Relaxed structures: In3AlP4

In In3AlP4, every In atom was replaced by Ga or Sb. Each began in the structure of In3AlP4, and the atoms and the lattice relaxed within its symmetry.

Sb3AlP4 (P-4m2), unstable to distortion according to a learned potential, relaxed in PBE (Quantum ESPRESSO):
{"group": "P-4m2", "cell": {"a": 3.902, "c": 13.934}, "sites": [["Al", "1d", 0, 0, 0.5], ["P", "2g", 0, 0.5, 0.403], ["P", "2g", 0, 0.5, 0.867], ["Sb", "1a", 0, 0, 0], ["Sb", "2f", 0.5, 0.5, 0.2718]]}

Sb3AlP4 (P-4m2), unstable to distortion according to a learned potential, relaxed in r2SCAN (VASP):
{"group": "P-4m2", "cell": {"a": 3.857, "c": 13.923}, "sites": [["Al", "1d", 0, 0, 0.5], ["P", "2g", 0, 0.5, 0.4031], ["P", "2g", 0, 0.5, 0.8677], ["Sb", "1a", 0, 0, 0], ["Sb", "2f", 0.5, 0.5, 0.2722]]}

Sb3AlP4 (P-4m2), held on the lattice of In3AlP4, relaxed in PBEsol (VASP):
{"group": "P-4m2", "cell": {"a": 4.084, "c": 11.531}, "sites": [["Al", "1d", 0, 0, 0.5], ["P", "2g", 0, 0.5, 0.4099], ["P", "2g", 0, 0.5, 0.8551], ["Sb", "1a", 0, 0, 0], ["Sb", "2f", 0.5, 0.5, 0.2793]]}

Sb3AlP4 (P-4m2), held on the lattice of In3AlP4, relaxed in PBE (Quantum ESPRESSO):
{"group": "P-4m2", "cell": {"a": 4.12, "c": 11.662}, "sites": [["Al", "1d", 0, 0, 0.5], ["P", "2g", 0, 0.5, 0.41], ["P", "2g", 0, 0.5, 0.8557], ["Sb", "1a", 0, 0, 0], ["Sb", "2f", 0.5, 0.5, 0.2792]]}

Sb3AlP4 (P-4m2), held on the lattice of In3AlP4, relaxed in r2SCAN (VASP):
{"group": "P-4m2", "cell": {"a": 4.094, "c": 11.593}, "sites": [["Al", "1d", 0, 0, 0.5], ["P", "2g", 0, 0.5, 0.4101], ["P", "2g", 0, 0.5, 0.8537], ["Sb", "1a", 0, 0, 0], ["Sb", "2f", 0.5, 0.5, 0.2798]]}
